Relaxed structures: Zn3Al

Biaxial strain was applied to Zn3Al in the (010) plane. Positive strain is tensile. Indices refer to the conventional cell of the ordered crystal (C2/m). On the cubic axes of the simpler crystal in which Al and Zn aren't told apart, (010) is of the type {110}. The atoms and the rest of the lattice relaxed, so that the only stress is the imposed one.

Zn3Al (C2/m), relaxed in PBEsol (our DFT code):
{"group": "C2/m", "cell": {"a": 8.752, "b": 2.911, "c": 4.701, "beta": 98.56}, "sites": [["Al", "2d", 0, 0.5, 0.5], ["Zn", "2a", 0, 0, 0], ["Zn", "4i", 0.25, 0.5, 0.247]]}

Zn3Al (C2/m), relaxed in LDA (VASP):
{"group": "C2/m", "cell": {"a": 8.636, "b": 2.887, "c": 4.644, "beta": 98.58}, "sites": [["Al", "2d", 0, 0.5, 0.5], ["Zn", "2a", 0, 0, 0], ["Zn", "4i", 0.2498, 0.5, 0.2464]]}

Zn3Al (C2/m), relaxed in r2SCAN-L (VASP):
{"group": "C2/m", "cell": {"a": 8.785, "b": 2.936, "c": 4.711, "beta": 98.23}, "sites": [["Al", "2d", 0, 0.5, 0.5], ["Zn", "2a", 0, 0, 0], ["Zn", "4i", 0.2492, 0, 0.7504]]}

Zn3Al (C2/m), relaxed in r2SCAN+D4 (our DFT code):
{"group": "C2/m", "cell": {"a": 8.745, "b": 2.899, "c": 4.696, "beta": 98.55}, "sites": [["Al", "2d", 0, 0.5, 0.5], ["Zn", "2a", 0, 0, 0], ["Zn", "4i", 0.2495, 0, 0.7518]]}

Zn3Al (C2/m), relaxed in HISS (our DFT code):
{"group": "C2/m", "cell": {"a": 8.905, "b": 2.96, "c": 4.738, "beta": 98.12}, "sites": [["Al", "2d", 0, 0.5, 0.5], ["Zn", "2a", 0, 0, 0], ["Zn", "4i", 0.2489, 0, 0.7511]]}

Zn3Al (C2/m), relaxed in HSE06 (our DFT code):
{"group": "C2/m", "cell": {"a": 8.955, "b": 2.971, "c": 4.766, "beta": 98.15}, "sites": [["Al", "2d", 0, 0.5, 0.5], ["Zn", "2a", 0, 0, 0], ["Zn", "4i", 0.2492, 0, 0.7513]]}

Zn3Al (C2/m), relaxed in optB88-vdW (SIESTA):
{"group": "C2/m", "cell": {"a": 8.856, "b": 2.938, "c": 4.748, "beta": 98.39}, "sites": [["Al", "2d", 0, 0.5, 0.5], ["Zn", "2a", 0, 0, 0], ["Zn", "4i", 0.2494, 0.5, 0.2442]]}

Zn3Al (C2/m), -2% biaxial strain in the (010) plane, relaxed in r2SCAN (our DFT code) (doubtful: the k-mesh, or the interpolation on it, may be too coarse):
{"group": "C2/m", "cell": {"a": 8.599, "b": 3.021, "c": 4.619, "beta": 98.43}, "sites": [["Al", "2d", 0, 0.5, 0.5], ["Zn", "2a", 0, 0, 0], ["Zn", "4i", 0.2491, 0, 0.7515]]}

Zn3Al (C2/m), -2% biaxial strain in the (010) plane, relaxed in PBEsol (our DFT code) (doubtful: the k-mesh, or the interpolation on it, may be too coarse):
{"group": "C2/m", "cell": {"a": 8.577, "b": 3.011, "c": 4.607, "beta": 98.56}, "sites": [["Al", "2d", 0, 0.5, 0.5], ["Zn", "2a", 0, 0, 0], ["Zn", "4i", 0.2497, 0, 0.7527]]}

Zn3Al (C2/m), -2% biaxial strain in the (010) plane, relaxed in r2SCAN+D4 (our DFT code) (doubtful: the k-mesh, or the interpolation on it, may be too coarse):
{"group": "C2/m", "cell": {"a": 8.572, "b": 2.999, "c": 4.602, "beta": 98.55}, "sites": [["Al", "2d", 0, 0.5, 0.5], ["Zn", "2a", 0, 0, 0], ["Zn", "4i", 0.2491, 0, 0.7514]]}

Zn3Al (C2/m), -2% biaxial strain in the (010) plane, relaxed in HISS (our DFT code) (doubtful: the k-mesh, or the interpolation on it, may be too coarse):
{"group": "C2/m", "cell": {"a": 8.727, "b": 3.068, "c": 4.644, "beta": 98.11}, "sites": [["Al", "2d", 0, 0.5, 0.5], ["Zn", "2a", 0, 0, 0], ["Zn", "4i", 0.2486, 0, 0.7505]]}

Zn3Al (C2/m), -2% biaxial strain in the (010) plane, relaxed in HSE06 (our DFT code) (doubtful: the k-mesh, or the interpolation on it, may be too coarse):
{"group": "C2/m", "cell": {"a": 8.774, "b": 3.076, "c": 4.672, "beta": 98.17}, "sites": [["Al", "2d", 0, 0.5, 0.5], ["Zn", "2a", 0, 0, 0], ["Zn", "4i", 0.2487, 0, 0.7507]]}

Zn3Al (C2/m), -2% biaxial strain in the (010) plane, relaxed in optB88-vdW (SIESTA) (doubtful: the k-mesh, or the interpolation on it, may be too coarse):
{"group": "C2/m", "cell": {"a": 8.684, "b": 3.027, "c": 4.656, "beta": 98.31}, "sites": [["Al", "2d", 0, 0.5, 0.5], ["Zn", "2a", 0, 0, 0], ["Zn", "4i", 0.2497, 0.5, 0.2425]]}

Zn3Al (C2/m), -1% biaxial strain in the (010) plane, relaxed in r2SCAN (our DFT code) (doubtful: the k-mesh, or the interpolation on it, may be too coarse):
{"group": "C2/m", "cell": {"a": 8.687, "b": 2.957, "c": 4.666, "beta": 98.43}, "sites": [["Al", "2d", 0, 0.5, 0.5], ["Zn", "2a", 0, 0, 0], ["Zn", "4i", 0.2493, 0, 0.7518]]}

Zn3Al (C2/m), -1% biaxial strain in the (010) plane, relaxed in PBEsol (our DFT code) (doubtful: the k-mesh, or the interpolation on it, may be too coarse):
{"group": "C2/m", "cell": {"a": 8.665, "b": 2.947, "c": 4.654, "beta": 98.56}, "sites": [["Al", "2d", 0, 0.5, 0.5], ["Zn", "2a", 0, 0, 0], ["Zn", "4i", 0.2499, 0, 0.7529]]}

Zn3Al (C2/m), -1% biaxial strain in the (010) plane, relaxed in r2SCAN+D4 (our DFT code) (doubtful: the k-mesh, or the interpolation on it, may be too coarse):
{"group": "C2/m", "cell": {"a": 8.66, "b": 2.939, "c": 4.649, "beta": 98.55}, "sites": [["Al", "2d", 0, 0.5, 0.5], ["Zn", "2a", 0, 0, 0], ["Zn", "4i", 0.2493, 0, 0.7517]]}

Zn3Al (C2/m), -1% biaxial strain in the (010) plane, relaxed in HISS (our DFT code) (doubtful: the k-mesh, or the interpolation on it, may be too coarse):
{"group": "C2/m", "cell": {"a": 8.816, "b": 3.024, "c": 4.691, "beta": 98.11}, "sites": [["Al", "2d", 0, 0.5, 0.5], ["Zn", "2a", 0, 0, 0], ["Zn", "4i", 0.2485, 0, 0.7505]]}

Zn3Al (C2/m), -1% biaxial strain in the (010) plane, relaxed in HSE06 (our DFT code) (doubtful: the k-mesh, or the interpolation on it, may be too coarse):
{"group": "C2/m", "cell": {"a": 8.864, "b": 3.008, "c": 4.72, "beta": 98.17}, "sites": [["Al", "2d", 0, 0.5, 0.5], ["Zn", "2a", 0, 0, 0], ["Zn", "4i", 0.2489, 0, 0.7511]]}

Zn3Al (C2/m), -1% biaxial strain in the (010) plane, relaxed in optB88-vdW (SIESTA) (doubtful: the k-mesh, or the interpolation on it, may be too coarse):
{"group": "C2/m", "cell": {"a": 8.773, "b": 2.971, "c": 4.704, "beta": 98.31}, "sites": [["Al", "2d", 0, 0.5, 0.5], ["Zn", "2a", 0, 0, 0], ["Zn", "4i", 0.2488, 0.5, 0.243]]}

Zn3Al (C2/m), +1% biaxial strain in the (010) plane, relaxed in r2SCAN (our DFT code) (doubtful: the k-mesh, or the interpolation on it, may be too coarse):
{"group": "C2/m", "cell": {"a": 8.863, "b": 2.89, "c": 4.76, "beta": 98.43}, "sites": [["Al", "2d", 0, 0.5, 0.5], ["Zn", "2a", 0, 0, 0], ["Zn", "4i", 0.2495, 0, 0.7518]]}

Zn3Al (C2/m), +1% biaxial strain in the (010) plane, relaxed in PBEsol (our DFT code) (doubtful: the k-mesh, or the interpolation on it, may be too coarse):
{"group": "C2/m", "cell": {"a": 8.84, "b": 2.881, "c": 4.748, "beta": 98.56}, "sites": [["Al", "2d", 0, 0.5, 0.5], ["Zn", "2a", 0, 0, 0], ["Zn", "4i", 0.2498, 0.5, 0.247]]}

Zn3Al (C2/m), +1% biaxial strain in the (010) plane, relaxed in r2SCAN+D4 (our DFT code) (doubtful: the k-mesh, or the interpolation on it, may be too coarse):
{"group": "C2/m", "cell": {"a": 8.835, "b": 2.868, "c": 4.743, "beta": 98.55}, "sites": [["Al", "2d", 0, 0.5, 0.5], ["Zn", "2a", 0, 0, 0], ["Zn", "4i", 0.2496, 0, 0.7517]]}

Zn3Al (C2/m), +1% biaxial strain in the (010) plane, relaxed in HISS (our DFT code) (doubtful: the k-mesh, or the interpolation on it, may be too coarse):
{"group": "C2/m", "cell": {"a": 8.994, "b": 2.907, "c": 4.786, "beta": 98.11}, "sites": [["Al", "2d", 0, 0.5, 0.5], ["Zn", "2a", 0, 0, 0], ["Zn", "4i", 0.2493, 0, 0.7514]]}

Zn3Al (C2/m), +1% biaxial strain in the (010) plane, relaxed in HSE06 (our DFT code) (doubtful: the k-mesh, or the interpolation on it, may be too coarse):
{"group": "C2/m", "cell": {"a": 9.043, "b": 2.914, "c": 4.815, "beta": 98.17}, "sites": [["Al", "2d", 0, 0.5, 0.5], ["Zn", "2a", 0, 0, 0], ["Zn", "4i", 0.2496, 0, 0.7515]]}

Zn3Al (C2/m), +1% biaxial strain in the (010) plane, relaxed in optB88-vdW (SIESTA) (doubtful: the k-mesh, or the interpolation on it, may be too coarse):
{"group": "C2/m", "cell": {"a": 8.95, "b": 2.903, "c": 4.799, "beta": 98.31}, "sites": [["Al", "2d", 0, 0.5, 0.5], ["Zn", "2a", 0, 0, 0], ["Zn", "4i", 0.2485, 0.5, 0.245]]}

Zn3Al (C2/m), +2% biaxial strain in the (010) plane, relaxed in r2SCAN (our DFT code) (doubtful: the k-mesh, or the interpolation on it, may be too coarse):
{"group": "C2/m", "cell": {"a": 8.95, "b": 2.834, "c": 4.807, "beta": 98.43}, "sites": [["Al", "2d", 0, 0.5, 0.5], ["Zn", "2a", 0, 0, 0], ["Zn", "4i", 0.2499, 0, 0.7516]]}

Zn3Al (C2/m), +2% biaxial strain in the (010) plane, relaxed in PBEsol (our DFT code) (doubtful: the k-mesh, or the interpolation on it, may be too coarse):
{"group": "C2/m", "cell": {"a": 8.927, "b": 2.825, "c": 4.795, "beta": 98.56}, "sites": [["Al", "2d", 0, 0.5, 0.5], ["Zn", "2a", 0, 0, 0], ["Zn", "4i", 0.2494, 0.5, 0.2472]]}

Zn3Al (C2/m), +2% biaxial strain in the (010) plane, relaxed in LDA (VASP):
{"group": "C2/m", "cell": {"a": 8.809, "b": 2.801, "c": 4.737, "beta": 98.57}, "sites": [["Al", "2d", 0, 0.5, 0.5], ["Zn", "2a", 0, 0, 0], ["Zn", "4i", 0.2493, 0.5, 0.2468]]}

Zn3Al (C2/m), +2% biaxial strain in the (010) plane, relaxed in r2SCAN-L (VASP):
{"group": "C2/m", "cell": {"a": 8.962, "b": 2.846, "c": 4.809, "beta": 98.28}, "sites": [["Al", "2d", 0, 0.5, 0.5], ["Zn", "2a", 0, 0, 0], ["Zn", "4i", 0.2486, 0, 0.7507]]}

Zn3Al (C2/m), +2% biaxial strain in the (010) plane, relaxed in r2SCAN+D4 (our DFT code) (doubtful: the k-mesh, or the interpolation on it, may be too coarse):
{"group": "C2/m", "cell": {"a": 8.922, "b": 2.818, "c": 4.79, "beta": 98.55}, "sites": [["Al", "2d", 0, 0.5, 0.5], ["Zn", "2a", 0, 0, 0], ["Zn", "4i", 0.25, 0.5, 0.2484]]}

Zn3Al (C2/m), +2% biaxial strain in the (010) plane, relaxed in HISS (our DFT code) (doubtful: the k-mesh, or the interpolation on it, may be too coarse):
{"group": "C2/m", "cell": {"a": 9.083, "b": 2.841, "c": 4.833, "beta": 98.11}, "sites": [["Al", "2d", 0, 0.5, 0.5], ["Zn", "2a", 0, 0, 0], ["Zn", "4i", 0.2499, 0, 0.7513]]}

Zn3Al (C2/m), +2% biaxial strain in the (010) plane, relaxed in HSE06 (our DFT code) (doubtful: the k-mesh, or the interpolation on it, may be too coarse):
{"group": "C2/m", "cell": {"a": 9.133, "b": 2.85, "c": 4.863, "beta": 98.17}, "sites": [["Al", "2d", 0, 0.5, 0.5], ["Zn", "2a", 0, 0, 0], ["Zn", "4i", 0.25, 0.5, 0.2486]]}

Zn3Al (C2/m), +2% biaxial strain in the (010) plane, relaxed in optB88-vdW (SIESTA) (doubtful: the k-mesh, or the interpolation on it, may be too coarse):
{"group": "C2/m", "cell": {"a": 9.039, "b": 2.841, "c": 4.846, "beta": 98.31}, "sites": [["Al", "2d", 0, 0.5, 0.5], ["Zn", "2a", 0, 0, 0], ["Zn", "4i", 0.2484, 0.5, 0.2457]]}

Zn3Al (C2/m), +2% biaxial strain in the (010) plane, other dimensions held, relaxed in r2SCAN (our DFT code):
{"group": "C2/m", "cell": {"a": 8.95, "b": 2.917, "c": 4.807, "beta": 98.43}, "sites": [["Al", "2d", 0, 0.5, 0.5], ["Zn", "2a", 0, 0, 0], ["Zn", "4i", 0.2495, 0, 0.7518]]}

Zn3Al (C2/m), +2% biaxial strain in the (010) plane, other dimensions held, relaxed in PBEsol (our DFT code):
{"group": "C2/m", "cell": {"a": 8.927, "b": 2.911, "c": 4.795, "beta": 98.56}, "sites": [["Al", "2d", 0, 0.5, 0.5], ["Zn", "2a", 0, 0, 0], ["Zn", "4i", 0.2498, 0.5, 0.2468]]}

Zn3Al (C2/m), +2% biaxial strain in the (010) plane, other dimensions held, relaxed in r2SCAN+D4 (our DFT code):
{"group": "C2/m", "cell": {"a": 8.922, "b": 2.898, "c": 4.79, "beta": 98.55}, "sites": [["Al", "2d", 0, 0.5, 0.5], ["Zn", "2a", 0, 0, 0], ["Zn", "4i", 0.2496, 0, 0.7517]]}

Zn3Al (C2/m), +2% biaxial strain in the (010) plane, other dimensions held, relaxed in HISS (our DFT code):
{"group": "C2/m", "cell": {"a": 9.083, "b": 2.959, "c": 4.833, "beta": 98.11}, "sites": [["Al", "2d", 0, 0.5, 0.5], ["Zn", "2a", 0, 0, 0], ["Zn", "4i", 0.2492, 0, 0.7512]]}

Zn3Al (C2/m), +2% biaxial strain in the (010) plane, other dimensions held, relaxed in HSE06 (our DFT code):
{"group": "C2/m", "cell": {"a": 9.133, "b": 2.971, "c": 4.863, "beta": 98.17}, "sites": [["Al", "2d", 0, 0.5, 0.5], ["Zn", "2a", 0, 0, 0], ["Zn", "4i", 0.2494, 0, 0.7515]]}

Zn3Al (C2/m), +2% biaxial strain in the (010) plane, other dimensions held, relaxed in optB88-vdW (SIESTA):
{"group": "C2/m", "cell": {"a": 9.039, "b": 2.93, "c": 4.846, "beta": 98.31}, "sites": [["Al", "2d", 0, 0.5, 0.5], ["Zn", "2a", 0, 0, 0], ["Zn", "4i", 0.2478, 0.5, 0.2424]]}
